Relaxed structures: PdNi3GeSi3

In PdNi3GeSi3, one Pd atom in 4 was replaced by Li, Ag or Pt. All runs used one cell of 32 atoms, in which the atoms and the lattice relaxed.

PdNi3GeSi3 (R3), relaxed in SG4 (VASP):
{"group": "R3", "cell": {"a": 6.453, "c": 8.161}, "sites": [["Ge", "3a", 0, 0, 0.8372], ["Ni", "9b", 0.0261, 0.7638, 0.6125], ["Pd", "3a", 0, 0, 0.1486], ["Si", "9b", 0.104, 0.4067, 0.0589]]}

PdNi3GeSi3 (R3), relaxed in r2SCAN+rVV10 (our DFT code):
{"group": "R3", "cell": {"a": 6.439, "c": 8.178}, "sites": [["Ge", "3a", 0, 0, 0.8369], ["Ni", "9b", 0.0244, 0.7636, 0.6128], ["Pd", "3a", 0, 0, 0.1463], ["Si", "9b", 0.1062, 0.4093, 0.0594]]}

PdNi3GeSi3 (R3), relaxed in HSE06 (our DFT code):
{"group": "R3", "cell": {"a": 6.474, "c": 8.151}, "sites": [["Ge", "3a", 0, 0, 0.8352], ["Ni", "9b", 0.0155, 0.757, 0.6136], ["Pd", "3a", 0, 0, 0.142], ["Si", "9b", 0.1061, 0.4093, 0.0606]]}

Li substituting for Pd in PdNi3GeSi3 (R3), 1 in 4, relaxed in r2SCAN (our DFT code):
{"group": "R3", "cell": {"a": 12.824, "c": 8.273}, "sites": [["Ge", "3a", 0, 0, 0.8535], ["Ge", "9b", 0.1671, 0.8329, 0.1697], ["Li", "3a", 0, 0, 0.1474], ["Ni", "9b", 0.0484, 0.7032, 0.944], ["Ni", "9b", 0.0489, 0.2039, 0.9521], ["Ni", "9b", 0.1286, 0.0114, 0.6231], ["Ni", "9b", 0.1626, 0.4564, 0.9372], ["Pd", "9b", 0.0033, 0.5011, 0.1435], ["Si", "9b", 0.0162, 0.8934, 0.3938], ["Si", "9b", 0.0167, 0.3883, 0.3925], ["Si", "9b", 0.0384, 0.816, 0.7249], ["Si", "9b", 0.1824, 0.7181, 0.7189]]}

Li substituting for Pd in PdNi3GeSi3 (R3), 1 in 4, relaxed in PBEsol (our DFT code):
{"group": "R3", "cell": {"a": 12.817, "c": 8.23}, "sites": [["Ge", "3a", 0, 0, 0.8519], ["Ge", "9b", 0.1673, 0.8326, 0.1704], ["Li", "3a", 0, 0, 0.1471], ["Ni", "9b", 0.049, 0.2034, 0.9517], ["Ni", "9b", 0.0492, 0.7028, 0.9442], ["Ni", "9b", 0.1293, 0.0129, 0.6209], ["Ni", "9b", 0.1605, 0.4559, 0.9375], ["Pd", "9b", 0.0031, 0.5015, 0.1472], ["Si", "9b", 0.0166, 0.8919, 0.3911], ["Si", "9b", 0.0171, 0.3867, 0.3921], ["Si", "9b", 0.0371, 0.8163, 0.7252], ["Si", "9b", 0.1825, 0.7166, 0.72]]}

Li substituting for Pd in PdNi3GeSi3 (R3), 1 in 4, relaxed in SG4 (VASP):
{"group": "R3", "cell": {"a": 12.822, "c": 8.212}, "sites": [["Ge", "3a", 0, 0, 0.8517], ["Ge", "9b", 0.1672, 0.8327, 0.1706], ["Li", "3a", 0, 0, 0.1471], ["Ni", "9b", 0.0488, 0.203, 0.9512], ["Ni", "9b", 0.0492, 0.7025, 0.9447], ["Ni", "9b", 0.1296, 0.0131, 0.6203], ["Ni", "9b", 0.1595, 0.4554, 0.9386], ["Pd", "9b", 0.0028, 0.5016, 0.1471], ["Si", "9b", 0.0163, 0.8913, 0.3908], ["Si", "9b", 0.0169, 0.3863, 0.3917], ["Si", "9b", 0.0373, 0.8166, 0.7251], ["Si", "9b", 0.1826, 0.7166, 0.7203]]}

Li substituting for Pd in PdNi3GeSi3 (R3), 1 in 4, relaxed in HSE06 (our DFT code):
{"group": "R3", "cell": {"a": 12.867, "c": 8.214}, "sites": [["Ge", "3a", 0, 0, 0.8519], ["Ge", "9b", 0.1664, 0.3336, 0.1684], ["Li", "3a", 0, 0, 0.1476], ["Ni", "9b", 0.0455, 0.7037, 0.9448], ["Ni", "9b", 0.0461, 0.2038, 0.9535], ["Ni", "9b", 0.1283, 0.0078, 0.6222], ["Ni", "9b", 0.1659, 0.4588, 0.9391], ["Pd", "9b", 0.0022, 0.5003, 0.1398], ["Si", "9b", 0.0163, 0.3884, 0.394], ["Si", "9b", 0.0169, 0.8928, 0.3942], ["Si", "9b", 0.0382, 0.8157, 0.7246], ["Si", "9b", 0.1825, 0.717, 0.7197]]}

Ag substituting for Pd in PdNi3GeSi3 (R3), 1 in 4, relaxed in r2SCAN (our DFT code):
{"group": "R3", "cell": {"a": 12.917, "c": 8.308}, "sites": [["Ag", "3a", 0, 0, 0.1476], ["Ge", "3a", 0, 0, 0.835], ["Ge", "9b", 0.004, 0.5019, 0.836], ["Ni", "9b", 0.0485, 0.2037, 0.9432], ["Ni", "9b", 0.049, 0.7039, 0.9437], ["Ni", "9b", 0.1323, 0.0115, 0.6168], ["Ni", "9b", 0.1587, 0.4525, 0.947], ["Pd", "9b", 0.0007, 0.4998, 0.1432], ["Si", "9b", 0.014, 0.8856, 0.4034], ["Si", "9b", 0.0141, 0.3858, 0.3925], ["Si", "9b", 0.0374, 0.817, 0.7244], ["Si", "9b", 0.1798, 0.7242, 0.7223]]}

Ag substituting for Pd in PdNi3GeSi3 (R3), 1 in 4, relaxed in PBEsol (our DFT code):
{"group": "R3", "cell": {"a": 12.915, "c": 8.255}, "sites": [["Ag", "3a", 0, 0, 0.1498], ["Ge", "3a", 0, 0, 0.8342], ["Ge", "9b", 0.0035, 0.5014, 0.8368], ["Ni", "9b", 0.0494, 0.2028, 0.9432], ["Ni", "9b", 0.0498, 0.7026, 0.944], ["Ni", "9b", 0.1331, 0.0129, 0.6144], ["Ni", "9b", 0.1569, 0.452, 0.9462], ["Pd", "9b", 0.1662, 0.3334, 0.4806], ["Si", "9b", 0.0143, 0.3845, 0.3922], ["Si", "9b", 0.0146, 0.8837, 0.401], ["Si", "9b", 0.0362, 0.8171, 0.7246], ["Si", "9b", 0.1798, 0.7216, 0.7222]]}

Ag substituting for Pd in PdNi3GeSi3 (R3), 1 in 4, relaxed in SG4 (VASP):
{"group": "R3", "cell": {"a": 12.919, "c": 8.238}, "sites": [["Ag", "3a", 0, 0, 0.1494], ["Ge", "3a", 0, 0, 0.8342], ["Ge", "9b", 0.0033, 0.5013, 0.8369], ["Ni", "9b", 0.0491, 0.2023, 0.9439], ["Ni", "9b", 0.0496, 0.7023, 0.9444], ["Ni", "9b", 0.1335, 0.0131, 0.6145], ["Ni", "9b", 0.1567, 0.4523, 0.9462], ["Pd", "9b", 0.1662, 0.3334, 0.4803], ["Si", "9b", 0.0143, 0.3845, 0.3921], ["Si", "9b", 0.0146, 0.8837, 0.4006], ["Si", "9b", 0.0363, 0.8173, 0.7246], ["Si", "9b", 0.1797, 0.7215, 0.7221]]}

Ag substituting for Pd in PdNi3GeSi3 (R3), 1 in 4, relaxed in HSE06 (our DFT code):
{"group": "R3", "cell": {"a": 12.986, "c": 8.234}, "sites": [["Ag", "3a", 0, 0, 0.1425], ["Ge", "3a", 0, 0, 0.8314], ["Ge", "9b", 0.0046, 0.5024, 0.8337], ["Ni", "9b", 0.0434, 0.2041, 0.945], ["Ni", "9b", 0.0454, 0.7048, 0.9452], ["Ni", "9b", 0.1319, 0.0076, 0.616], ["Ni", "9b", 0.1625, 0.4565, 0.9494], ["Pd", "9b", 0.0004, 0.5003, 0.1379], ["Si", "9b", 0.0143, 0.8849, 0.4035], ["Si", "9b", 0.0149, 0.3856, 0.3934], ["Si", "9b", 0.0378, 0.8178, 0.7265], ["Si", "9b", 0.1799, 0.726, 0.7248]]}

Pt substituting for Pd in PdNi3GeSi3 (R3), 1 in 4, relaxed in r2SCAN (our DFT code):
{"group": "R3", "cell": {"a": 12.927, "c": 8.197}, "sites": [["Ge", "3a", 0, 0, 0.8326], ["Ge", "9b", 0.1669, 0.334, 0.1706], ["Ni", "9b", 0.0484, 0.2035, 0.9452], ["Ni", "9b", 0.0488, 0.7031, 0.9469], ["Ni", "9b", 0.1297, 0.0113, 0.6086], ["Ni", "9b", 0.1523, 0.4505, 0.9476], ["Pd", "9b", 0.1671, 0.8322, 0.4807], ["Pt", "3a", 0, 0, 0.1479], ["Si", "9b", 0.015, 0.3866, 0.3932], ["Si", "9b", 0.015, 0.8847, 0.3916], ["Si", "9b", 0.0386, 0.8188, 0.7269], ["Si", "9b", 0.1817, 0.7201, 0.7284]]}

Pt substituting for Pd in PdNi3GeSi3 (R3), 1 in 4, relaxed in PBEsol (our DFT code):
{"group": "R3", "cell": {"a": 12.92, "c": 8.17}, "sites": [["Ge", "3a", 0, 0, 0.8335], ["Ge", "9b", 0.1666, 0.3336, 0.1706], ["Ni", "9b", 0.0488, 0.2024, 0.9443], ["Ni", "9b", 0.0491, 0.7022, 0.946], ["Ni", "9b", 0.1308, 0.0125, 0.6089], ["Ni", "9b", 0.1512, 0.4499, 0.9467], ["Pd", "9b", 0.167, 0.8324, 0.4833], ["Pt", "3a", 0, 0, 0.1519], ["Si", "9b", 0.0151, 0.8836, 0.3923], ["Si", "9b", 0.0152, 0.3853, 0.3925], ["Si", "9b", 0.0368, 0.8183, 0.7263], ["Si", "9b", 0.182, 0.7189, 0.7274]]}

Pt substituting for Pd in PdNi3GeSi3 (R3), 1 in 4, relaxed in SG4 (VASP):
{"group": "R3", "cell": {"a": 12.921, "c": 8.156}, "sites": [["Ge", "3a", 0, 0, 0.8335], ["Ge", "9b", 0.1667, 0.3337, 0.1706], ["Ni", "9b", 0.0486, 0.2021, 0.9448], ["Ni", "9b", 0.0488, 0.7019, 0.9462], ["Ni", "9b", 0.1312, 0.0128, 0.6094], ["Ni", "9b", 0.1514, 0.4504, 0.947], ["Pd", "9b", 0.1671, 0.8326, 0.4829], ["Pt", "3a", 0, 0, 0.1508], ["Si", "9b", 0.0151, 0.8837, 0.392], ["Si", "9b", 0.0151, 0.3852, 0.3924], ["Si", "9b", 0.0368, 0.8184, 0.726], ["Si", "9b", 0.1818, 0.7189, 0.7272]]}

Pt substituting for Pd in PdNi3GeSi3 (R3), 1 in 4, relaxed in r2SCAN+rVV10 (our DFT code):
{"group": "R3", "cell": {"a": 12.895, "c": 8.169}, "sites": [["Ge", "3a", 0, 0, 0.8327], ["Ge", "9b", 0.1669, 0.3339, 0.1706], ["Ni", "9b", 0.0486, 0.2031, 0.9452], ["Ni", "9b", 0.0488, 0.7027, 0.9468], ["Ni", "9b", 0.1301, 0.0118, 0.6089], ["Ni", "9b", 0.1519, 0.4504, 0.9476], ["Pd", "9b", 0.1672, 0.8323, 0.481], ["Pt", "3a", 0, 0, 0.1483], ["Si", "9b", 0.0149, 0.3863, 0.3931], ["Si", "9b", 0.0149, 0.8845, 0.3917], ["Si", "9b", 0.0383, 0.8188, 0.7267], ["Si", "9b", 0.1816, 0.7198, 0.7282]]}

Pt substituting for Pd in PdNi3GeSi3 (R3), 1 in 4, relaxed in HSE06 (our DFT code):
{"group": "R3", "cell": {"a": 12.964, "c": 8.141}, "sites": [["Ge", "3a", 0, 0, 0.8309], ["Ge", "9b", 0.1669, 0.334, 0.1687], ["Ni", "9b", 0.0452, 0.2045, 0.9458], ["Ni", "9b", 0.0455, 0.7037, 0.9475], ["Ni", "9b", 0.129, 0.0072, 0.6106], ["Ni", "9b", 0.1568, 0.4543, 0.9485], ["Pd", "9b", 0.167, 0.8324, 0.4764], ["Pt", "3a", 0, 0, 0.1428], ["Si", "9b", 0.0148, 0.3862, 0.3943], ["Si", "9b", 0.0149, 0.8849, 0.3932], ["Si", "9b", 0.0383, 0.8186, 0.728], ["Si", "9b", 0.1816, 0.7199, 0.7292]]}
